Computed properties of In2S2BrI (Pmm2)

In2S2BrI was modelled from Sc2S2BrI (Pmm2) by replacing Sc by In.

r2SCAN+D3(BJ): meta-GGA DFT (our DFT code), gave the structure
HSE06+D3(BJ): hybrid DFT (our DFT code), relaxed for itself
rVV10: plane-wave DFT (our DFT code), relaxed for itself

Computing times, on virtual CPUs of a shared AMD EPYC server
Method | k-points | One run
r2SCAN+D3(BJ) (our DFT code) | 7×5×3 | 48 s on 1 CPU
r2SCAN+D3(BJ) (VASP) | 7×5×3 | not given
rVV10 (our DFT code) | 7×5×3 | 31 s on 1 CPU
r2SCAN+rVV10 (VASP) | 7×5×3 | not given
MVS (VASP) | 7×5×3 | not given
r2SCAN0 (VASP) | 4×3×2 | not given
HSE06+D3(BJ) (our DFT code) | 4×3×2 | 68 s on 1 CPU
One run is the wall time to compute the 6-atom cell from scratch, at fixed geometry with those k-points, plus any analysis of its bands, orbitals and charges, which differs between methods. Semilocal runs correct the energies, forces and stresses of HSE06+D3(BJ) (our DFT code) for a coarse k-mesh, and a single run's time leaves them out.

Spin-orbit coupling is left out of the properties listed below, though the crystal holds I. The formation energy's elemental references include the Br2 molecule, the I2 molecule and the S8 molecule. HSE06+D3(BJ) (our DFT code): In tests on layered crystals, this functional made a layer's own lattice about 1% too small, and put the layers about 3% too close. The HSE06+D3(BJ) k-mesh is coarse, which can put its gap about 0.05 eV off.

Property | Method and value
Band gap (eV) | r2SCAN+D3(BJ) gives 1.89, HSE06+D3(BJ) gives 2.32, rVV10 gives 1.20
Formation energy (eV/atom) | r2SCAN+D3(BJ) gives −0.934, HSE06+D3(BJ) gives −0.910, rVV10 gives −0.789
Volume per atom (Å³) | r2SCAN+D3(BJ) gives 28.62, HSE06+D3(BJ) gives 27.05, rVV10 gives 29.11
Bulk modulus (GPa) | HSE06+D3(BJ) gives 28, rVV10 gives 25

In r2SCAN+D3(BJ) the gap is indirect; the valence edge is mainly I p; the conduction edge is mainly In s and S p. r2SCAN0 typically makes a semiconductor's gap 0.7 eV too wide. The hybrid r2SCAN0 in the program VASP disagrees on the band gap, giving 3.28 eV.

At 0 K, r2SCAN+D3(BJ) finds no imaginary vibration at the zone centre.

data_In2S2BrI
_symmetry_space_group_name_H-M 'Pmm2'
_symmetry_Int_Tables_number 25
_cell_length_a 3.872
_cell_length_b 5.289
_cell_length_c 8.386
_cell_angle_alpha 90
_cell_angle_beta 90
_cell_angle_gamma 90
loop_
_atom_site_label
_atom_site_fract_x
_atom_site_fract_y
_atom_site_fract_z
S1 0 0.5 0.0314
S2 0.5 0 0.2001
In1 0 0 0.9935
In2 0.5 0.5 0.2402
Br1 0.5 0 0.7662
I1 0 0.5 0.4947